Relaxed structures: Co9Cu

Films of Co9Cu with (010) faces were cut to different thicknesses. Each has the bulk's composition, and bare surfaces. Indices refer to the conventional cell of the ordered crystal (Amm2). On the hexagonal axes of the simpler crystal in which Co and Cu aren't told apart, (010) is of the type {11-20}. The in-plane lattice was held at the bulk's, and all atoms relaxed.

The (010) surface of Co9Cu (Amm2), 6.3 Å film, spin-polarized, relaxed in PBE:
10
Lattice="4.3297 0 0 0 4.0453 0 0 0 18.0124" pbc="T T F"
Co 0.702 0 6.571
Co 3.648 2.023 6.593
Co 2.88 0 7.69
Co 1.452 2.023 7.694
Cu 0.733 0 9.006
Co 3.553 2.023 9.006
Co 2.88 0 10.322
Co 1.452 2.023 10.318
Co 0.702 0 11.442
Co 3.648 2.023 11.419

The (010) surface of Co9Cu (Amm2), 12.5 Å film, spin-polarized, relaxed in PBE:
20
Lattice="4.3297 0 0 0 4.0453 0 0 0 24.2649" pbc="T T F"
Co 0.698 0 6.572
Co 3.648 2.023 6.607
Co 2.872 0 7.687
Co 1.447 2.023 7.701
Cu 0.725 0 9.014
Co 3.578 2.023 9.013
Co 2.884 0 10.278
Co 1.449 2.023 10.268
Co 0.735 0 11.51
Co 3.612 2.023 11.516
Co 1.447 2.023 12.749
Co 2.899 0 12.755
Co 0.72 0 13.987
Co 3.614 2.023 13.997
Cu 2.89 0 15.25
Co 1.413 2.023 15.252
Co 0.708 0 16.578
Co 3.612 2.023 16.564
Co 2.862 0 17.693
Co 1.483 2.023 17.658

The (010) surface of Co9Cu (Amm2), 18.8 Å film, spin-polarized, relaxed in PBE:
30
Lattice="4.3297 0 0 0 4.0453 0 0 0 30.5174" pbc="T T F"
Co 0.695 0 6.575
Co 3.649 2.023 6.61
Co 2.871 0 7.688
Co 1.449 2.023 7.703
Cu 0.725 0 9.017
Co 3.578 2.023 9.016
Co 2.884 0 10.279
Co 1.45 2.023 10.27
Co 0.733 0 11.512
Co 3.61 2.023 11.517
Co 2.897 0 12.755
Co 1.449 2.023 12.755
Co 0.714 0 13.987
Co 3.613 2.023 13.996
Cu 2.881 0 15.259
Co 1.428 2.023 15.259
Co 0.714 0 16.53
Co 3.613 2.023 16.521
Co 2.897 0 17.763
Co 1.449 2.023 17.762
Co 0.733 0 19.006
Co 3.61 2.023 19.001
Co 2.884 0 20.239
Co 1.45 2.023 20.247
Cu 0.725 0 21.5
Co 3.578 2.023 21.502
Co 2.871 0 22.829
Co 1.449 2.023 22.814
Co 0.695 0 23.942
Co 3.649 2.023 23.907
